Relaxed structures: MgHfSb

In MgHfSb, every Hf atom was replaced by Zr, Nb or Ta. Each began in the structure of MgHfSb, and the atoms and the lattice relaxed within its symmetry.

MgHfSb (P4/nmm), relaxed in rev-vdW-DF2 (VASP):
{"group": "P4/nmm", "origin": 2, "cell": {"a": 4.29, "c": 7.373}, "sites": [["Hf", "2a", 0.25, 0.75, 0], ["Mg", "2c", 0.25, 0.25, 0.6816], ["Sb", "2c", 0.25, 0.25, 0.2903]]}

MgHfSb (P4/nmm), relaxed in MS-B86bl (VASP):
{"group": "P4/nmm", "origin": 2, "cell": {"a": 4.296, "c": 7.397}, "sites": [["Hf", "2a", 0.25, 0.75, 0], ["Mg", "2c", 0.25, 0.25, 0.6789], ["Sb", "2c", 0.25, 0.25, 0.2863]]}

MgHfSb (P4/nmm), relaxed in rSCAN (VASP):
{"group": "P4/nmm", "origin": 2, "cell": {"a": 4.288, "c": 7.379}, "sites": [["Hf", "2a", 0.25, 0.75, 0], ["Mg", "2c", 0.25, 0.25, 0.68], ["Sb", "2c", 0.25, 0.25, 0.2887]]}

MgHfSb (P4/nmm), relaxed in HSE06 (our DFT code):
{"group": "P4/nmm", "origin": 2, "cell": {"a": 4.304, "c": 7.361}, "sites": [["Hf", "2a", 0.25, 0.75, 0], ["Mg", "2c", 0.25, 0.25, 0.6789], ["Sb", "2c", 0.25, 0.25, 0.2881]]}

MgZrSb (P4/nmm), relaxed in rev-vdW-DF2 (VASP):
{"group": "P4/nmm", "origin": 2, "cell": {"a": 4.333, "c": 7.383}, "sites": [["Mg", "2c", 0.25, 0.25, 0.6785], ["Sb", "2c", 0.25, 0.25, 0.2888], ["Zr", "2a", 0.25, 0.75, 0]]}

MgZrSb (P4/nmm), relaxed in MS-B86bl (VASP):
{"group": "P4/nmm", "origin": 2, "cell": {"a": 4.352, "c": 7.413}, "sites": [["Mg", "2c", 0.25, 0.25, 0.676], ["Sb", "2c", 0.25, 0.25, 0.2854], ["Zr", "2a", 0.25, 0.75, 0]]}

MgZrSb (P4/nmm), relaxed in rSCAN (VASP):
{"group": "P4/nmm", "origin": 2, "cell": {"a": 4.337, "c": 7.403}, "sites": [["Mg", "2c", 0.25, 0.25, 0.6765], ["Sb", "2c", 0.25, 0.25, 0.2878], ["Zr", "2a", 0.25, 0.75, 0]]}

MgZrSb (P4/nmm), relaxed in HSE06 (our DFT code):
{"group": "P4/nmm", "origin": 2, "cell": {"a": 4.335, "c": 7.371}, "sites": [["Mg", "2c", 0.25, 0.25, 0.6763], ["Sb", "2c", 0.25, 0.25, 0.2866], ["Zr", "2a", 0.25, 0.75, 0]]}

MgZrSb (P4/nmm), relaxed in LDA (SIESTA):
{"group": "P4/nmm", "origin": 2, "cell": {"a": 4.284, "c": 7.304}, "sites": [["Mg", "2c", 0.25, 0.25, 0.6787], ["Sb", "2c", 0.25, 0.25, 0.2882], ["Zr", "2a", 0.25, 0.75, 0]]}

MgNbSb (P4/nmm), relaxed in PBEsol (our DFT code):
{"group": "P4/nmm", "origin": 2, "cell": {"a": 4.223, "c": 7.056}, "sites": [["Mg", "2c", 0.25, 0.25, 0.6853], ["Nb", "2a", 0.25, 0.75, 0], ["Sb", "2c", 0.25, 0.25, 0.2783]]}

MgNbSb (P4/nmm), relaxed in rev-vdW-DF2 (VASP):
{"group": "P4/nmm", "origin": 2, "cell": {"a": 4.259, "c": 7.081}, "sites": [["Mg", "2c", 0.25, 0.25, 0.6878], ["Nb", "2a", 0.25, 0.75, 0], ["Sb", "2c", 0.25, 0.25, 0.2808]]}

MgNbSb (P4/nmm), relaxed in MS-B86bl (VASP):
{"group": "P4/nmm", "origin": 2, "cell": {"a": 4.265, "c": 7.096}, "sites": [["Mg", "2c", 0.25, 0.25, 0.6839], ["Nb", "2a", 0.25, 0.75, 0], ["Sb", "2c", 0.25, 0.25, 0.2753]]}

MgNbSb (P4/nmm), relaxed in rSCAN (VASP):
{"group": "P4/nmm", "origin": 2, "cell": {"a": 4.268, "c": 7.084}, "sites": [["Mg", "2c", 0.25, 0.25, 0.6859], ["Nb", "2a", 0.25, 0.75, 0], ["Sb", "2c", 0.25, 0.25, 0.2787]]}

MgNbSb (P4/nmm), relaxed in HSE06 (our DFT code):
{"group": "P4/nmm", "origin": 2, "cell": {"a": 4.255, "c": 7.055}, "sites": [["Mg", "2c", 0.25, 0.25, 0.6838], ["Nb", "2a", 0.25, 0.75, 0], ["Sb", "2c", 0.25, 0.25, 0.2759]]}

MgNbSb (P4/nmm), relaxed in LDA (SIESTA):
{"group": "P4/nmm", "origin": 2, "cell": {"a": 4.207, "c": 7.016}, "sites": [["Mg", "2c", 0.25, 0.25, 0.6879], ["Nb", "2a", 0.25, 0.75, 0], ["Sb", "2c", 0.25, 0.25, 0.2806]]}

MgTaSb (P4/nmm), relaxed in PBEsol (our DFT code):
{"group": "P4/nmm", "origin": 2, "cell": {"a": 4.194, "c": 7.092}, "sites": [["Mg", "2c", 0.25, 0.25, 0.687], ["Sb", "2c", 0.25, 0.25, 0.282], ["Ta", "2a", 0.25, 0.75, 0]]}

MgTaSb (P4/nmm), relaxed in rev-vdW-DF2 (VASP):
{"group": "P4/nmm", "origin": 2, "cell": {"a": 4.223, "c": 7.119}, "sites": [["Mg", "2c", 0.25, 0.25, 0.6896], ["Sb", "2c", 0.25, 0.25, 0.2846], ["Ta", "2a", 0.25, 0.75, 0]]}

MgTaSb (P4/nmm), relaxed in MS-B86bl (VASP):
{"group": "P4/nmm", "origin": 2, "cell": {"a": 4.222, "c": 7.135}, "sites": [["Mg", "2c", 0.25, 0.25, 0.6859], ["Sb", "2c", 0.25, 0.25, 0.2792], ["Ta", "2a", 0.25, 0.75, 0]]}

MgTaSb (P4/nmm), relaxed in rSCAN (VASP):
{"group": "P4/nmm", "origin": 2, "cell": {"a": 4.226, "c": 7.106}, "sites": [["Mg", "2c", 0.25, 0.25, 0.6882], ["Sb", "2c", 0.25, 0.25, 0.282], ["Ta", "2a", 0.25, 0.75, 0]]}

MgTaSb (P4/nmm), relaxed in HSE06 (our DFT code):
{"group": "P4/nmm", "origin": 2, "cell": {"a": 4.232, "c": 7.07}, "sites": [["Mg", "2c", 0.25, 0.25, 0.686], ["Sb", "2c", 0.25, 0.25, 0.2797], ["Ta", "2a", 0.25, 0.75, 0]]}

MgTaSb (P4/nmm), relaxed in LDA (SIESTA):
{"group": "P4/nmm", "origin": 2, "cell": {"a": 4.163, "c": 7.052}, "sites": [["Mg", "2c", 0.25, 0.25, 0.6898], ["Sb", "2c", 0.25, 0.25, 0.2848], ["Ta", "2a", 0.25, 0.75, 0]]}

MgTaSb (P4/nmm), held on the lattice of MgHfSb, relaxed in r2SCAN (our DFT code):
{"group": "P4/nmm", "origin": 2, "cell": {"a": 4.294, "c": 7.391}, "sites": [["Mg", "2c", 0.25, 0.25, 0.6921], ["Sb", "2c", 0.25, 0.25, 0.2745], ["Ta", "2a", 0.25, 0.75, 0]]}

MgTaSb (P4/nmm), held on the lattice of MgHfSb, relaxed in PBEsol (our DFT code):
{"group": "P4/nmm", "origin": 2, "cell": {"a": 4.267, "c": 7.33}, "sites": [["Mg", "2c", 0.25, 0.25, 0.6904], ["Sb", "2c", 0.25, 0.25, 0.2747], ["Ta", "2a", 0.25, 0.75, 0]]}

MgTaSb (P4/nmm), held on the lattice of MgHfSb, relaxed in rev-vdW-DF2 (VASP):
{"group": "P4/nmm", "origin": 2, "cell": {"a": 4.29, "c": 7.371}, "sites": [["Mg", "2c", 0.25, 0.25, 0.6929], ["Sb", "2c", 0.25, 0.25, 0.2778], ["Ta", "2a", 0.25, 0.75, 0]]}

MgTaSb (P4/nmm), held on the lattice of MgHfSb, relaxed in MS-B86bl (VASP):
{"group": "P4/nmm", "origin": 2, "cell": {"a": 4.295, "c": 7.398}, "sites": [["Mg", "2c", 0.25, 0.25, 0.6896], ["Sb", "2c", 0.25, 0.25, 0.2716], ["Ta", "2a", 0.25, 0.75, 0]]}

MgTaSb (P4/nmm), held on the lattice of MgHfSb, relaxed in rSCAN (VASP):
{"group": "P4/nmm", "origin": 2, "cell": {"a": 4.288, "c": 7.379}, "sites": [["Mg", "2c", 0.25, 0.25, 0.6921], ["Sb", "2c", 0.25, 0.25, 0.2754], ["Ta", "2a", 0.25, 0.75, 0]]}

MgTaSb (P4/nmm), held on the lattice of MgHfSb, relaxed in HSE06 (our DFT code):
{"group": "P4/nmm", "origin": 2, "cell": {"a": 4.304, "c": 7.362}, "sites": [["Mg", "2c", 0.25, 0.25, 0.6898], ["Sb", "2c", 0.25, 0.25, 0.2723], ["Ta", "2a", 0.25, 0.75, 0]]}

MgTaSb (P4/nmm), held on the lattice of MgHfSb, relaxed in LDA (SIESTA):
{"group": "P4/nmm", "origin": 2, "cell": {"a": 4.233, "c": 7.276}, "sites": [["Mg", "2c", 0.25, 0.25, 0.6927], ["Sb", "2c", 0.25, 0.25, 0.278], ["Ta", "2a", 0.25, 0.75, 0]]}
